Relaxed structures: In2AsSb

Films of In2AsSb with (010) faces were cut to different thicknesses. Each has the bulk's composition, and bare surfaces. Indices refer to the conventional cell of the ordered crystal (Cm). The in-plane lattice was held at the bulk's, and all atoms relaxed.

The (010) surface of In2AsSb (Cm), 5.7 Å film, relaxed in PBEsol (VASP):
8
Lattice="6.2884 0.0016 0 -3.1324 5.5204 0 0 0 15.8408" pbc="T T F"
Sb 4.283 2.778 6.051
As 1.359 2.747 6.272
In 1.133 5.452 7.038
In 1.108 0.068 7.118
In -0.458 2.828 8.723
In 2.7 2.692 8.803
As -0.207 5.507 9.569
Sb 5.85 0.017 9.79

The (010) surface of In2AsSb (Cm), 8.5 Å film, relaxed in PBEsol (VASP):
12
Lattice="6.2884 0.0016 0 -3.1324 5.5204 0 0 0 18.6816" pbc="T T F"
Sb 4.517 2.759 6.285
As 1.876 2.755 6.5
In 1.014 0.164 6.579
In 0.976 5.349 6.637
As 3.216 0.026 9.341
In 1.943 2.567 9.341
In -1.218 2.986 9.341
Sb 2.946 5.501 9.341
In 0.976 5.349 12.044
In 1.014 0.164 12.103
As 1.876 2.755 12.181
Sb 4.517 2.759 12.397

The (010) surface of In2AsSb (Cm), 11.4 Å film, relaxed in PBEsol (VASP):
16
Lattice="6.2884 0.0016 0 -3.1324 5.5204 0 0 0 21.5224" pbc="T T F"
Sb 4.387 2.76 6.001
As 1.773 2.763 6.347
In 1.205 0.108 6.79
In 1.204 5.424 6.815
In -1.072 2.942 8.948
In 2.019 2.586 9.172
As 3.227 0.018 9.434
Sb 3.025 5.487 9.552
Sb 4.591 2.727 11.971
As 1.661 2.779 12.089
In 0.453 5.346 12.351
In 0.494 0.182 12.575
In 2.77 2.664 14.707
In -0.361 2.868 14.732
As 3.339 0.003 15.176
Sb 2.821 5.52 15.521
